Orthorhombic PrCoB3C from first principles

The starting structure is that of ScCoB4 (Pbam), with Sc replaced by Pr, and the B on one of its sites replaced by C.

Method
VASP relaxed the atoms and the lattice in PBE, with PBE PAW potentials (B, C, Co, Pr_3), a 520 eV cutoff, Gaussian smearing of 0.1 eV and 5×3×7 k-points along the computed cell's own vectors. The spins are collinear and spin–orbit coupling is left out, so no moment has an orbital part. An atom's moment is the part within a sphere round it, so the atoms' moments needn't add up to the cell's. In a test, such moments on V to Ni lay typically 0.2 to 0.4 μB from measured ordered moments. In a test, a search of spin orders like the one below ended with antiparallel spins for three in four known antiferromagnets, and with parallel ones for seven in eight ferromagnets.

Computing times, on virtual CPUs of a shared Intel Xeon server
Method | k-points | Work | Runs | Total CPU time
PBE (VASP) | 5×3×7 | 1 cell of 24 atoms, relaxed | 6 | 2.3 h
A total includes any relaxation, mostly from another method's geometry, and further runs for band edges, spin states, other properties or references, whose cells and meshes can differ.

The 4f electrons of Pr are frozen in the core, as in Pr³⁺, so no computed moment includes theirs. By Hund's rules the free ion has 3.2 μB, from spin and orbit together, and a crystal's field can lower that. The PBE formation energy is against the pure elements, each relaxed by the same method, and has no fitted corrections. In a test on known compounds, such values lay typically 0.05 eV per atom from measured enthalpies, and over 0.18 in one case of ten. It doesn't show whether the crystal is stable against other compounds.

Structure
The crystal is orthorhombic (Pbam). Its 24-atom cell in extended XYZ format, in Å:
24
Lattice="5.8323 0 0 0 11.3063 0 0 0 3.7083" pbc="T T T"
B 4.525 2.111 1.854
B 1.307 9.195 1.854
B 1.609 3.542 1.854
B 4.223 7.764 1.854
B 4.948 0.394 1.854
B 0.885 10.913 1.854
B 2.032 5.26 1.854
B 3.801 6.047 1.854
B 5.672 3.599 1.854
B 0.161 7.707 1.854
B 2.755 2.054 1.854
B 3.077 9.253 1.854
C 5.235 5.199 1.854
C 0.598 6.108 1.854
C 2.318 0.454 1.854
C 3.514 10.852 1.854
Co 3.73 1.077 0
Co 2.103 10.229 0
Co 0.813 4.576 0
Co 5.019 6.73 0
Pr 3.652 3.971 0
Pr 2.18 7.336 0
Pr 0.736 1.682 0
Pr 5.096 9.624 0

Spin moments in μB, without the 4f electrons of Pr, in the same order of atoms:
PBE: 0.01 −0.01 −0.01 0.01 0.00 0.00 0.00 0.00 −0.01 0.01 0.01 −0.01 0.00 0.00 0.00 0.00 0.96 −0.96 −0.96 0.96 0.00 0.00 0.00 0.00

Results
Net spin moment of the 24-atom cell, without the 4f electrons of Pr: PBE gives 0.00 μB
Formation energy: PBE gives −0.264 eV/atom
Volume: PBE gives 10.19 Å³ per atom

In PBE the state given has antiparallel spins that cancel, and no gap or one of under 0.1 eV. Its spins started with sizes of 2.5 μB on Co. The crystal was first relaxed from a start with parallel spins, and two other patterns of signs were then tried at that geometry. The lower lay 22 meV per atom of Co below the first state, so it was relaxed in its turn and is the one given. The first had parallel spins, with a net moment of 1.62 μB for this cell. An order that wasn't tried may lie lower. The relaxation kept the symmetry of the atoms and their starting spins. Any distortions of under 0.02 Å were then averaged out.